Relaxed structures: SrAgIn

Biaxial strain was applied to SrAgIn in the (001) plane. Positive strain is tensile. Indices refer to the conventional cell of the ordered crystal (Imm2). The atoms and the rest of the lattice relaxed, so that the only stress is the imposed one.

SrAgIn (Imm2), relaxed in r2SCAN+rVV10:
{"group": "Imm2", "cell": {"a": 4.951, "b": 7.931, "c": 8.247}, "sites": [["Ag", "4d", 0, 0.1946, 0.6146], ["In", "4d", 0, 0.3122, 0.2861], ["Sr", "2a", 0, 0, 0.002], ["Sr", "2b", 0, 0.5, 0.8964]]}

SrAgIn (Imm2), relaxed in HSE06:
{"group": "Imm2", "cell": {"a": 5.027, "b": 8.042, "c": 8.346}, "sites": [["Ag", "4d", 0, 0.1964, 0.6149], ["In", "4d", 0, 0.3134, 0.2859], ["Sr", "2a", 0, 0, 0.0014], ["Sr", "2b", 0, 0.5, 0.8969]]}

SrAgIn (Imm2), relaxed in HSE12s:
{"group": "Imm2", "cell": {"a": 5.039, "b": 8.055, "c": 8.372}, "sites": [["Ag", "4d", 0, 0.1968, 0.6148], ["In", "4d", 0, 0.3135, 0.2858], ["Sr", "2a", 0, 0, 0.0013], ["Sr", "2b", 0, 0.5, 0.8973]]}

SrAgIn (Imm2), -0.75% biaxial strain in the (001) plane, relaxed in r2SCAN:
{"group": "Imm2", "cell": {"a": 4.938, "b": 7.936, "c": 8.372}, "sites": [["Ag", "4d", 0, 0.1971, 0.6139], ["In", "4d", 0, 0.3117, 0.2858], ["Sr", "2a", 0, 0, 0.0018], ["Sr", "2b", 0, 0.5, 0.8986]]}

SrAgIn (Imm2), -0.75% biaxial strain in the (001) plane, relaxed in PBEsol:
{"group": "Imm2", "cell": {"a": 4.884, "b": 7.826, "c": 8.25}, "sites": [["Ag", "4d", 0, 0.1925, 0.6138], ["In", "4d", 0, 0.3108, 0.2865], ["Sr", "2a", 0, 0, 0.0025], ["Sr", "2b", 0, 0.5, 0.8966]]}

SrAgIn (Imm2), -0.75% biaxial strain in the (001) plane, relaxed in r2SCAN+rVV10:
{"group": "Imm2", "cell": {"a": 4.915, "b": 7.872, "c": 8.308}, "sites": [["Ag", "4d", 0, 0.195, 0.6139], ["In", "4d", 0, 0.3117, 0.2862], ["Sr", "2a", 0, 0, 0.0026], ["Sr", "2b", 0, 0.5, 0.897]]}

SrAgIn (Imm2), -0.75% biaxial strain in the (001) plane, relaxed in HSE06:
{"group": "Imm2", "cell": {"a": 4.988, "b": 7.985, "c": 8.403}, "sites": [["Ag", "4d", 0, 0.1964, 0.6143], ["In", "4d", 0, 0.313, 0.2859], ["Sr", "2a", 0, 0, 0.0021], ["Sr", "2b", 0, 0.5, 0.8972]]}

SrAgIn (Imm2), -1.5% biaxial strain in the (001) plane, relaxed in r2SCAN:
{"group": "Imm2", "cell": {"a": 4.901, "b": 7.876, "c": 8.439}, "sites": [["Ag", "4d", 0, 0.1972, 0.6133], ["In", "4d", 0, 0.3112, 0.2859], ["Sr", "2a", 0, 0, 0.0025], ["Sr", "2b", 0, 0.5, 0.899]]}

SrAgIn (Imm2), -1.5% biaxial strain in the (001) plane, relaxed in PBEsol:
{"group": "Imm2", "cell": {"a": 4.847, "b": 7.767, "c": 8.319}, "sites": [["Ag", "4d", 0, 0.1933, 0.6132], ["In", "4d", 0, 0.3101, 0.2866], ["Sr", "2a", 0, 0, 0.0028], ["Sr", "2b", 0, 0.5, 0.8975]]}

SrAgIn (Imm2), -1.5% biaxial strain in the (001) plane, relaxed in r2SCAN+rVV10:
{"group": "Imm2", "cell": {"a": 4.878, "b": 7.812, "c": 8.374}, "sites": [["Ag", "4d", 0, 0.1954, 0.6133], ["In", "4d", 0, 0.3112, 0.2863], ["Sr", "2a", 0, 0, 0.0031], ["Sr", "2b", 0, 0.5, 0.8976]]}

SrAgIn (Imm2), -1.5% biaxial strain in the (001) plane, relaxed in HSE06:
{"group": "Imm2", "cell": {"a": 4.951, "b": 7.924, "c": 8.467}, "sites": [["Ag", "4d", 0, 0.1964, 0.6137], ["In", "4d", 0, 0.3127, 0.286], ["Sr", "2a", 0, 0, 0.0029], ["Sr", "2b", 0, 0.5, 0.8975]]}

SrAgIn (Imm2), -2.25% biaxial strain in the (001) plane, relaxed in r2SCAN:
{"group": "Imm2", "cell": {"a": 4.864, "b": 7.816, "c": 8.513}, "sites": [["Ag", "4d", 0, 0.1974, 0.6126], ["In", "4d", 0, 0.3107, 0.2859], ["Sr", "2a", 0, 0, 0.0031], ["Sr", "2b", 0, 0.5, 0.8996]]}

SrAgIn (Imm2), -2.25% biaxial strain in the (001) plane, relaxed in PBEsol:
{"group": "Imm2", "cell": {"a": 4.81, "b": 7.708, "c": 8.395}, "sites": [["Ag", "4d", 0, 0.1942, 0.6125], ["In", "4d", 0, 0.3092, 0.2866], ["Sr", "2a", 0, 0, 0.003], ["Sr", "2b", 0, 0.5, 0.8986]]}

SrAgIn (Imm2), -2.25% biaxial strain in the (001) plane, relaxed in r2SCAN+rVV10:
{"group": "Imm2", "cell": {"a": 4.84, "b": 7.753, "c": 8.447}, "sites": [["Ag", "4d", 0, 0.196, 0.6126], ["In", "4d", 0, 0.3105, 0.2863], ["Sr", "2a", 0, 0, 0.0036], ["Sr", "2b", 0, 0.5, 0.8984]]}

SrAgIn (Imm2), -2.25% biaxial strain in the (001) plane, relaxed in HSE06:
{"group": "Imm2", "cell": {"a": 4.913, "b": 7.864, "c": 8.544}, "sites": [["Ag", "4d", 0, 0.1967, 0.613], ["In", "4d", 0, 0.3123, 0.2861], ["Sr", "2a", 0, 0, 0.0037], ["Sr", "2b", 0, 0.5, 0.898]]}

SrAgIn (Imm2), -2.25% biaxial strain in the (001) plane, relaxed in HSE12s:
{"group": "Imm2", "cell": {"a": 4.925, "b": 7.874, "c": 8.574}, "sites": [["Ag", "4d", 0, 0.1972, 0.6129], ["In", "4d", 0, 0.3122, 0.286], ["Sr", "2a", 0, 0, 0.0035], ["Sr", "2b", 0, 0.5, 0.8985]]}

SrAgIn (Imm2), -2.25% biaxial strain in the (001) plane, other dimensions held, relaxed in r2SCAN:
{"group": "Imm2", "cell": {"a": 4.864, "b": 7.816, "c": 8.311}, "sites": [["Ag", "4d", 0, 0.1954, 0.6132], ["In", "4d", 0, 0.3115, 0.2864], ["Sr", "2a", 0, 0, 0.0035], ["Sr", "2b", 0, 0.5, 0.8971]]}

SrAgIn (Imm2), -2.25% biaxial strain in the (001) plane, other dimensions held, relaxed in PBEsol:
{"group": "Imm2", "cell": {"a": 4.81, "b": 7.708, "c": 8.187}, "sites": [["Ag", "4d", 0, 0.1922, 0.6132], ["In", "4d", 0, 0.3105, 0.287], ["Sr", "2a", 0, 0, 0.0039], ["Sr", "2b", 0, 0.5, 0.8956]]}

SrAgIn (Imm2), -2.25% biaxial strain in the (001) plane, other dimensions held, relaxed in r2SCAN+rVV10:
{"group": "Imm2", "cell": {"a": 4.84, "b": 7.753, "c": 8.246}, "sites": [["Ag", "4d", 0, 0.194, 0.6133], ["In", "4d", 0, 0.3114, 0.2867], ["Sr", "2a", 0, 0, 0.0041], ["Sr", "2b", 0, 0.5, 0.8958]]}

SrAgIn (Imm2), -2.25% biaxial strain in the (001) plane, other dimensions held, relaxed in HSE06:
{"group": "Imm2", "cell": {"a": 4.913, "b": 7.864, "c": 8.345}, "sites": [["Ag", "4d", 0, 0.1952, 0.6137], ["In", "4d", 0, 0.3127, 0.2864], ["Sr", "2a", 0, 0, 0.0037], ["Sr", "2b", 0, 0.5, 0.896]]}
